Relaxed structures: Hf3TiNb2N6

In Hf3TiNb2N6, every Ti atom was replaced by Si, Zr or Mo. Each began in the structure of Hf3TiNb2N6, and the atoms and the lattice relaxed within its symmetry.

Hf3TiNb2N6 (P-3m1), unstable to distortion according to a learned potential, relaxed in WC (SIESTA):
{"group": "P-3m1", "cell": {"a": 3.135, "c": 15.314}, "sites": [["Hf", "1a", 0, 0, 0], ["Hf", "2d", "1/3", "2/3", 0.6627], ["N", "2c", 0, 0, 0.2547], ["N", "2d", "1/3", "2/3", 0.421], ["N", "2d", "1/3", "2/3", 0.9178], ["Nb", "2d", "1/3", "2/3", 0.1686], ["Ti", "1b", 0, 0, 0.5]]}

Hf3SiNb2N6 (P-3m1), relaxed in PBEsol (GPAW):
{"group": "P-3m1", "cell": {"a": 3.064, "c": 15.606}, "sites": [["Hf", "1a", 0, 0, 0], ["Hf", "2d", "1/3", "2/3", 0.6689], ["N", "2c", 0, 0, 0.2518], ["N", "2d", "1/3", "2/3", 0.4359], ["N", "2d", "1/3", "2/3", 0.915], ["Nb", "2d", "1/3", "2/3", 0.169], ["Si", "1b", 0, 0, 0.5]]}

Hf3SiNb2N6 (P-3m1), relaxed in WC (SIESTA):
{"group": "P-3m1", "cell": {"a": 3.083, "c": 15.596}, "sites": [["Hf", "1a", 0, 0, 0], ["Hf", "2d", "1/3", "2/3", 0.6698], ["N", "2c", 0, 0, 0.2535], ["N", "2d", "1/3", "2/3", 0.4348], ["N", "2d", "1/3", "2/3", 0.9161], ["Nb", "2d", "1/3", "2/3", 0.1693], ["Si", "1b", 0, 0, 0.5]]}

Hf3ZrNb2N6 (P-3m1), unstable to distortion according to a learned potential, relaxed in PBEsol (GPAW):
{"group": "P-3m1", "cell": {"a": 3.162, "c": 15.468}, "sites": [["Hf", "1a", 0, 0, 0], ["Hf", "2d", "1/3", "2/3", 0.6715], ["N", "2c", 0, 0, 0.247], ["N", "2d", "1/3", "2/3", 0.4113], ["N", "2d", "1/3", "2/3", 0.9186], ["Nb", "2d", "1/3", "2/3", 0.1646], ["Zr", "1b", 0, 0, 0.5]]}

Hf3ZrNb2N6 (P-3m1), unstable to distortion according to a learned potential, relaxed in WC (SIESTA):
{"group": "P-3m1", "cell": {"a": 3.169, "c": 15.538}, "sites": [["Hf", "1a", 0, 0, 0], ["Hf", "2d", "1/3", "2/3", 0.6714], ["N", "2c", 0, 0, 0.2482], ["N", "2d", "1/3", "2/3", 0.41], ["N", "2d", "1/3", "2/3", 0.9197], ["Nb", "2d", "1/3", "2/3", 0.1646], ["Zr", "1b", 0, 0, 0.5]]}

Hf3MoNb2N6 (P-3m1), unstable to distortion according to a learned potential, relaxed in PBEsol (GPAW):
{"group": "P-3m1", "cell": {"a": 3.14, "c": 15.243}, "sites": [["Hf", "1a", 0, 0, 0], ["Hf", "2d", "1/3", "2/3", 0.6642], ["Mo", "1b", 0, 0, 0.5], ["N", "2c", 0, 0, 0.2534], ["N", "2d", "1/3", "2/3", 0.4183], ["N", "2d", "1/3", "2/3", 0.9167], ["Nb", "2d", "1/3", "2/3", 0.1681]]}

Hf3MoNb2N6 (P-3m1), unstable to distortion according to a learned potential, relaxed in WC (SIESTA):
{"group": "P-3m1", "cell": {"a": 3.15, "c": 15.277}, "sites": [["Hf", "1a", 0, 0, 0], ["Hf", "2d", "1/3", "2/3", 0.6639], ["Mo", "1b", 0, 0, 0.5], ["N", "2c", 0, 0, 0.2549], ["N", "2d", "1/3", "2/3", 0.4174], ["N", "2d", "1/3", "2/3", 0.9181], ["Nb", "2d", "1/3", "2/3", 0.1682]]}
